Relaxed structures: IrMoO5

Biaxial strain was applied to IrMoO5 in the (001) plane. Positive strain is tensile. Indices refer to the conventional cell of the ordered crystal (Amm2). The atoms and the rest of the lattice relaxed, so that the only stress is the imposed one.

IrMoO5 (Amm2), +1.5% biaxial strain in the (001) plane, relaxed in PBE:
{"group": "Amm2", "cell": {"a": 3.832, "b": 3.995, "c": 12.384}, "sites": [["Ir", "2a", 0, 0, 0.8478], ["Mo", "2a", 0, 0, 0.1486], ["O", "2a", 0, 0, 0.0047], ["O", "2a", 0, 0, 0.3148], ["O", "2a", 0, 0, 0.6819], ["O", "2b", 0.5, 0, 0.1531], ["O", "2b", 0.5, 0, 0.8491]]}

IrMoO5 (Amm2), +3% biaxial strain in the (001) plane, relaxed in PBE:
{"group": "Amm2", "cell": {"a": 3.888, "b": 4.054, "c": 12.319}, "sites": [["Ir", "2a", 0, 0, 0.8472], ["Mo", "2a", 0, 0, 0.1495], ["O", "2a", 0, 0, 0.0049], ["O", "2a", 0, 0, 0.3151], ["O", "2a", 0, 0, 0.6809], ["O", "2b", 0.5, 0, 0.1535], ["O", "2b", 0.5, 0, 0.8489]]}

IrMoO5 (Amm2), +4.5% biaxial strain in the (001) plane, relaxed in PBE:
{"group": "Amm2", "cell": {"a": 3.945, "b": 4.113, "c": 12.258}, "sites": [["Ir", "2a", 0, 0, 0.8467], ["Mo", "2a", 0, 0, 0.1503], ["O", "2a", 0, 0, 0.005], ["O", "2a", 0, 0, 0.3154], ["O", "2a", 0, 0, 0.6801], ["O", "2b", 0.5, 0, 0.1538], ["O", "2b", 0.5, 0, 0.8487]]}

IrMoO5 (Amm2), +4.5% biaxial strain in the (001) plane, other dimensions held, relaxed in PBE:
{"group": "Amm2", "cell": {"a": 3.945, "b": 4.113, "c": 12.456}, "sites": [["Ir", "2a", 0, 0, 0.8468], ["Mo", "2a", 0, 0, 0.1491], ["O", "2a", 0, 0, 0.0055], ["O", "2a", 0, 0, 0.3133], ["O", "2a", 0, 0, 0.6825], ["O", "2b", 0.5, 0, 0.1527], ["O", "2b", 0.5, 0, 0.85]]}
